Relaxed structures: Al3N2P

In Al3N2P, every P atom was replaced by As or Sb. Each began in the structure of Al3N2P, and the atoms and the lattice relaxed within its symmetry.

Al3N2P (P3m1), relaxed in PBE (VASP):
{"group": "P3m1", "cell": {"a": 3.323, "c": 8.45}, "sites": [["Al", "1a", 0, 0, 0.9624], ["Al", "1b", "1/3", "2/3", 0.3778], ["Al", "1c", "2/3", "1/3", 0.6696], ["N", "1b", "1/3", "2/3", 0.6031], ["N", "1c", "2/3", "1/3", 0.8958], ["P", "1a", 0, 0, 0.2413]]}

Al3N2P (P3m1), relaxed in LDA (Quantum ESPRESSO):
{"group": "P3m1", "cell": {"a": 3.267, "c": 8.373}, "sites": [["Al", "1a", 0, 0, 0.9616], ["Al", "1b", "1/3", "2/3", 0.3792], ["Al", "1c", "2/3", "1/3", 0.6698], ["N", "1b", "1/3", "2/3", 0.6038], ["N", "1c", "2/3", "1/3", 0.8956], ["P", "1a", 0, 0, 0.2399]]}

Al3N2P (P3m1), relaxed in LAK (VASP):
{"group": "P3m1", "cell": {"a": 3.336, "c": 8.362}, "sites": [["Al", "1a", 0, 0, 0.9648], ["Al", "1b", "1/3", "2/3", 0.3744], ["Al", "1c", "2/3", "1/3", 0.6691], ["N", "1b", "1/3", "2/3", 0.6017], ["N", "1c", "2/3", "1/3", 0.8959], ["P", "1a", 0, 0, 0.2441]]}

Al3N2P (P3m1), relaxed in vdW-DF-cx (SIESTA):
{"group": "P3m1", "cell": {"a": 3.32, "c": 8.465}, "sites": [["Al", "1a", 0, 0, 0.9619], ["Al", "1b", "1/3", "2/3", 0.3784], ["Al", "1c", "2/3", "1/3", 0.6695], ["N", "1b", "1/3", "2/3", 0.6039], ["N", "1c", "2/3", "1/3", 0.8957], ["P", "1a", 0, 0, 0.2406]]}

Al3N2As (P3m1), relaxed in PBE (VASP):
{"group": "P3m1", "cell": {"a": 3.321, "c": 8.745}, "sites": [["Al", "1a", 0, 0, 0.9519], ["Al", "1b", "1/3", "2/3", 0.3919], ["Al", "1c", "2/3", "1/3", 0.6709], ["As", "1a", 0, 0, 0.2359], ["N", "1b", "1/3", "2/3", 0.6085], ["N", "1c", "2/3", "1/3", 0.8911]]}

Al3N2As (P3m1), relaxed in LAK (VASP):
{"group": "P3m1", "cell": {"a": 3.365, "c": 8.57}, "sites": [["Al", "1a", 0, 0, 0.9564], ["Al", "1b", "1/3", "2/3", 0.3851], ["Al", "1c", "2/3", "1/3", 0.6698], ["As", "1a", 0, 0, 0.2409], ["N", "1b", "1/3", "2/3", 0.6058], ["N", "1c", "2/3", "1/3", 0.8919]]}

Al3N2Sb (P3m1), unstable to distortion according to a learned potential, relaxed in PBE (VASP):
{"group": "P3m1", "cell": {"a": 3.113, "c": 11.193}, "sites": [["Al", "1a", 0, 0, 0.9203], ["Al", "1b", "1/3", "2/3", 0.4663], ["Al", "1c", "2/3", "1/3", 0.6925], ["N", "1b", "1/3", "2/3", 0.6391], ["N", "1c", "2/3", "1/3", 0.8641], ["Sb", "1a", 0, 0, 0.1676]]}

Al3N2Sb (P3m1), unstable to distortion according to a learned potential, relaxed in LDA (Quantum ESPRESSO):
{"group": "P3m1", "cell": {"a": 3.07, "c": 10.903}, "sites": [["Al", "1a", 0, 0, 0.9224], ["Al", "1b", "1/3", "2/3", 0.4617], ["Al", "1c", "2/3", "1/3", 0.6913], ["N", "1b", "1/3", "2/3", 0.6369], ["N", "1c", "2/3", "1/3", 0.8654], ["Sb", "1a", 0, 0, 0.1723]]}

Al3N2Sb (P3m1), unstable to distortion according to a learned potential, relaxed in LAK (VASP):
{"group": "P3m1", "cell": {"a": 3.104, "c": 11.912}, "sites": [["Al", "1a", 0, 0, 0.912], ["Al", "1b", "1/3", "2/3", 0.4878], ["Al", "1c", "2/3", "1/3", 0.6991], ["N", "1b", "1/3", "2/3", 0.6486], ["N", "1c", "2/3", "1/3", 0.8589], ["Sb", "1a", 0, 0, 0.1436]]}

Al3N2Sb (P3m1), unstable to distortion according to a learned potential, relaxed in vdW-DF-cx (SIESTA):
{"group": "P3m1", "cell": {"a": 3.111, "c": 11.11}, "sites": [["Al", "1a", 0, 0, 0.9221], ["Al", "1b", "1/3", "2/3", 0.4629], ["Al", "1c", "2/3", "1/3", 0.6923], ["N", "1b", "1/3", "2/3", 0.6381], ["N", "1c", "2/3", "1/3", 0.8651], ["Sb", "1a", 0, 0, 0.1695]]}

Al3N2As (P3m1), held on the lattice of Al3N2P, relaxed in PBE (VASP):
{"group": "P3m1", "cell": {"a": 3.323, "c": 8.45}, "sites": [["Al", "1a", 0, 0, 0.9504], ["Al", "1b", "1/3", "2/3", 0.3904], ["Al", "1c", "2/3", "1/3", 0.6696], ["As", "1a", 0, 0, 0.2354], ["N", "1b", "1/3", "2/3", 0.6107], ["N", "1c", "2/3", "1/3", 0.8935]]}

Al3N2As (P3m1), held on the lattice of Al3N2P, relaxed in LAK (VASP):
{"group": "P3m1", "cell": {"a": 3.336, "c": 8.362}, "sites": [["Al", "1a", 0, 0, 0.9553], ["Al", "1b", "1/3", "2/3", 0.385], ["Al", "1c", "2/3", "1/3", 0.669], ["As", "1a", 0, 0, 0.2398], ["N", "1b", "1/3", "2/3", 0.6077], ["N", "1c", "2/3", "1/3", 0.8933]]}
